Relaxed structures: WTi4C5

In WTi4C5, every Ti atom was replaced by Zr or Hf. Each began in the structure of WTi4C5, and the atoms and the lattice relaxed within its symmetry.

WTi4C5 (R-3m), relaxed in r2SCAN (VASP):
{"group": "R-3m", "cell": {"a": 3.059, "c": 37.678}, "sites": [["C", "3a", 0, 0, 0], ["C", "6c", 0, 0, 0.2], ["C", "6c", 0, 0, 0.4001], ["Ti", "6c", 0, 0, 0.0994], ["Ti", "6c", 0, 0, 0.3003], ["W", "3b", 0, 0, 0.5]]}

WZr4C5 (R-3m), relaxed in PBEsol (VASP):
{"group": "R-3m", "cell": {"a": 3.25, "c": 39.844}, "sites": [["C", "3a", 0, 0, 0], ["C", "6c", 0, 0, 0.1961], ["C", "6c", 0, 0, 0.4019], ["W", "3b", 0, 0, 0.5], ["Zr", "6c", 0, 0, 0.1024], ["Zr", "6c", 0, 0, 0.2992]]}

WZr4C5 (R-3m), relaxed in PBE (CP2K):
{"group": "R-3m", "cell": {"a": 3.268, "c": 40.059}, "sites": [["C", "3a", 0, 0, 0], ["C", "6c", 0, 0, 0.1959], ["C", "6c", 0, 0, 0.4019], ["W", "3b", 0, 0, 0.5], ["Zr", "6c", 0, 0, 0.1024], ["Zr", "6c", 0, 0, 0.2992]]}

WHf4C5 (R-3m), relaxed in PBEsol (VASP):
{"group": "R-3m", "cell": {"a": 3.213, "c": 39.4}, "sites": [["C", "3a", 0, 0, 0], ["C", "6c", 0, 0, 0.1971], ["C", "6c", 0, 0, 0.4016], ["Hf", "6c", 0, 0, 0.1018], ["Hf", "6c", 0, 0, 0.2994], ["W", "3b", 0, 0, 0.5]]}

WHf4C5 (R-3m), relaxed in r2SCAN (VASP):
{"group": "R-3m", "cell": {"a": 3.231, "c": 39.592}, "sites": [["C", "3a", 0, 0, 0], ["C", "6c", 0, 0, 0.1971], ["C", "6c", 0, 0, 0.4016], ["Hf", "6c", 0, 0, 0.1019], ["Hf", "6c", 0, 0, 0.2994], ["W", "3b", 0, 0, 0.5]]}

WHf4C5 (R-3m), relaxed in PBE (CP2K):
{"group": "R-3m", "cell": {"a": 3.224, "c": 39.512}, "sites": [["C", "3a", 0, 0, 0], ["C", "6c", 0, 0, 0.197], ["C", "6c", 0, 0, 0.4015], ["Hf", "6c", 0, 0, 0.1017], ["Hf", "6c", 0, 0, 0.2994], ["W", "3b", 0, 0, 0.5]]}

WZr4C5 (R-3m), held on the lattice of WTi4C5, relaxed in PBEsol (VASP):
{"group": "R-3m", "cell": {"a": 3.038, "c": 37.393}, "sites": [["C", "3a", 0, 0, 0], ["C", "6c", 0, 0, 0.1968], ["C", "6c", 0, 0, 0.4015], ["W", "3b", 0, 0, 0.5], ["Zr", "6c", 0, 0, 0.102], ["Zr", "6c", 0, 0, 0.2993]]}

WZr4C5 (R-3m), held on the lattice of WTi4C5, relaxed in r2SCAN (VASP):
{"group": "R-3m", "cell": {"a": 3.059, "c": 37.676}, "sites": [["C", "3a", 0, 0, 0], ["C", "6c", 0, 0, 0.1968], ["C", "6c", 0, 0, 0.4016], ["W", "3b", 0, 0, 0.5], ["Zr", "6c", 0, 0, 0.1021], ["Zr", "6c", 0, 0, 0.2993]]}
